Relaxed structures: MoTe2

A uniaxial stress strained MoTe2 along [11-20]. Positive strain is tensile. The atoms and the rest of the lattice relaxed, so that the only stress is the imposed one.

MoTe2 (P63/mmc), -0.5% uniaxial strain along [11-20], relaxed in r2SCAN+rVV10 (VASP):
{"group": "Cmcm", "cell": {"a": 3.529, "b": 6.15, "c": 14.219}, "sites": [["Mo", "4c", 0, 0.3331, 0.25], ["Te", "8f", 0, 0.334, 0.6235]]}

MoTe2 (P63/mmc), -0.5% uniaxial strain along [11-20], relaxed in rev-vdW-DF2 (Quantum ESPRESSO):
{"group": "Cmcm", "cell": {"a": 3.531, "b": 6.155, "c": 14.112}, "sites": [["Mo", "4c", 0, 0.3333, 0.25], ["Te", "8f", 0, 0.3338, 0.6211]]}

MoTe2 (P63/mmc), +1% uniaxial strain along [11-20], other dimensions held, relaxed in r2SCAN+rVV10 (VASP):
{"group": "Cmcm", "cell": {"a": 3.582, "b": 6.142, "c": 14.205}, "sites": [["Mo", "4c", 0, 0.3332, 0.75], ["Te", "8f", 0, 0.3327, 0.1239]]}

MoTe2 (P63/mmc), +1% uniaxial strain along [11-20], other dimensions held, relaxed in rev-vdW-DF2 (Quantum ESPRESSO):
{"group": "Cmcm", "cell": {"a": 3.585, "b": 6.147, "c": 14.101}, "sites": [["Mo", "4c", 0, 0.3334, 0.75], ["Te", "8f", 0, 0.3325, 0.1216]]}
